Crystal record: BaPtH4 (Immm)

This crystal was built from CaPtH4 (Immm) by replacing Ca by Ba.

How was it computed?
r2SCAN: meta-GGA DFT (VASP), gave the structure
HSE06: hybrid DFT (VASP), at the r2SCAN geometry
PBEsol: plane-wave DFT (Quantum ESPRESSO), relaxed for itself

Computing times, on virtual CPUs of a shared Intel Xeon server
Method | k-points | One run
r2SCAN (VASP) | 8×8×8 | not given
r2SCAN (GPAW) | 8×8×8 | 2.5 min on 4 CPUs
PBEsol (Quantum ESPRESSO) | 8×8×8 | not given
MS2 (VASP) | 8×8×8 | not given
OFR2 (VASP) | 8×8×8 | not given
HSE06 (VASP) | 8×8×8 | not given
DD-PBE0 (VASP) | 4×4×4 | not given
RPA@r2SCAN (VASP) | n/a | not given
One run is the wall time to compute the 6-atom cell from scratch, at fixed geometry with those k-points, plus any analysis of its bands, orbitals and charges, which differs between methods. HSE06 (VASP) takes its exact exchange from every second k-point along each axis. One run of DD-PBE0 (VASP) leaves out the run for its permittivity. The RPA's time for a cell covers about twenty starts of its program, on the primitive cell and several k-meshes, which count as one run.

Spin-orbit coupling is left out of the properties listed below, though the crystal holds Pt.

Where are the atoms?
data_BaPtH4
_symmetry_space_group_name_H-M 'Immm'
_symmetry_Int_Tables_number 71
_cell_length_a 4.56
_cell_length_b 5.033
_cell_length_c 7.415
_cell_angle_alpha 90
_cell_angle_beta 90
_cell_angle_gamma 90
loop_
_atom_site_label
_atom_site_fract_x
_atom_site_fract_y
_atom_site_fract_z
H1 0 0.2344 0.3459
Ba1 0 0 0
Pt1 0 0 0.5

What does the calculation predict?
Property | Method and value
Band gap (eV) | r2SCAN gives 2.45, HSE06 gives 2.95, PBEsol gives 1.71
Formation energy (eV/atom) | r2SCAN gives −0.650, PBEsol gives −0.586
Volume per atom (Å³) | r2SCAN gives 14.18, PBEsol gives 13.59
Bulk modulus (GPa) | PBEsol gives 38
Harmonic-mean electron mass (m_e) | r2SCAN gives 0.339, PBEsol gives 0.303
Harmonic-mean hole mass (m_e) | r2SCAN gives 0.62, PBEsol gives 0.53

In r2SCAN the gap is indirect; the valence edge is mainly H s and Pt p; the conduction edge is mainly Pt p and Ba d. The machine-learned potential SevenNet-0 has no result, as it relaxes the crystal to another structure.

What is known of its stability?
At 0 K, r2SCAN finds no imaginary vibration at the zone centre. The RPA's numerical error is about 5 meV per atom in a crystal with a clear gap and 15 in one without, or at times three times that, so it doesn't resolve smaller differences. In RPA@r2SCAN (VASP), at the r2SCAN geometry, this crystal's formation energy from the elements is −0.564 eV/atom.